Cs2H2SSe (Pm)

This crystal was derived from Rb2H2SSe (Pm) by replacing Rb by Cs.

How was it computed?
Structure relaxed by r2SCAN in our DFT code. Also run on that structure: the hybrid HSE06 (VASP). Relaxed separately: PBEsol (our DFT code) and the machine-learned potential SevenNet-l3i5.

Computing times, on virtual CPUs of a shared AMD EPYC server
Method | k-points | One run
r2SCAN (our DFT code) | 6×5×4 | 82 s on 1 CPU
PBEsol (our DFT code) | 6×5×4 | 33 s on 1 CPU
rSCAN (GPAW) | 6×5×4 | not given
rMGGAC (VASP) | 6×5×4 | not given
revPBE0 (VASP) | 3×3×2 | not given
HSE06 (VASP) | 3×3×2 | not given
SevenNet-l3i5 | n/a | under 1 s on 1 CPU
One run is the wall time to compute the 6-atom cell from scratch, at fixed geometry with those k-points, plus any analysis of its bands, orbitals and charges, which differs between methods.

The formation energy's elemental references include the S8 molecule.

Where are the atoms?
The crystal is monoclinic (Pm). Its primitive cell in extended XYZ format, in Å:
6
Lattice="4.9235 0 -0.0235 0 5.5292 0 -1.5582 0 7.2353" pbc="T T T"
H 2.912 0 2.577
H 3.391 2.765 1.08
S 2.437 2.765 0.132
Se 3.966 0 3.6
Cs 0.038 0 0.039
Cs 1.487 2.765 3.772

What does the calculation predict?
Property | Method and value
Band gap (eV) | r2SCAN gives 3.38, HSE06 gives 3.93, PBEsol gives 2.82
Formation energy (eV/atom) | r2SCAN gives −0.892, PBEsol gives −0.765, SevenNet-l3i5 gives −0.747
Volume per atom (Å³) | r2SCAN gives 32.79, PBEsol gives 31.02, SevenNet-l3i5 gives 34.20
Harmonic-mean electron mass (m_e) | r2SCAN gives 0.408, PBEsol gives 0.372
Harmonic-mean hole mass (m_e) | r2SCAN gives 1.12
Mean electronic permittivity | r2SCAN gives 2.76, PBEsol gives 3.09
Highest TO phonon at Γ (cm⁻¹) | r2SCAN gives 2656, PBEsol gives 2568, SevenNet-l3i5 gives 2834

In r2SCAN the gap is direct; the valence edge is mainly Se p and S p. rMGGAC in the program VASP disagrees on the harmonic-mean electron mass, giving 0.576 m_e. The cohesive energies that follow leave out zero-point motion and spin-orbit coupling. Auxiliary-field quantum Monte Carlo (AFQMC, in our DFT code with VASP) gives a cohesive energy of 2.88 ± 0.05 eV/atom at the r2SCAN geometry, while PBEsol gives 2.85, r2SCAN gives 2.80, Hartree-Fock gives 1.92 and the RPA on Hartree-Fock's orbitals gives 2.66.

What is known of its stability?
At 0 K, r2SCAN finds a vibration that is very soft or unstable.